Relaxed structures: Cu2InGaO4

In Cu2InGaO4, one Ga atom in 4 was replaced by Si, Zn or Sn. All runs used one cell of 32 atoms, in which the atoms and the lattice relaxed.

Si substituting for Ga in Cu2InGaO4 (P-3m1), 1 in 4, relaxed in PBE (VASP):
{"group": "P-3m1", "cell": {"a": 6.361, "c": 11.696}, "sites": [["Cu", "2d", "1/3", "2/3", 0.7392], ["Cu", "6i", 0.1517, 0.3033, 0.2578], ["Ga", "3f", 0, 0.5, 0.5], ["In", "1a", 0, 0, 0], ["In", "3e", 0, 0.5, 0], ["O", "2d", "1/3", "2/3", 0.5755], ["O", "2d", "1/3", "2/3", 0.8991], ["O", "6i", 0.1477, 0.2953, 0.4186], ["O", "6i", 0.1666, 0.3331, 0.0996], ["Si", "1b", 0, 0, 0.5]]}

Zn substituting for Ga in Cu2InGaO4 (P-3m1), 1 in 4, relaxed in PBE (VASP):
{"group": "P-3m1", "cell": {"a": 6.419, "c": 11.636}, "sites": [["Cu", "2d", "1/3", "2/3", 0.7437], ["Cu", "6i", 0.1762, 0.3523, 0.2589], ["Ga", "3f", 0, 0.5, 0.5], ["In", "1a", 0, 0, 0], ["In", "3e", 0, 0.5, 0], ["O", "2d", "1/3", "2/3", 0.5871], ["O", "2d", "1/3", "2/3", 0.9029], ["O", "6i", 0.1668, 0.3336, 0.0986], ["O", "6i", 0.175, 0.3501, 0.4167], ["Zn", "1b", 0, 0, 0.5]]}
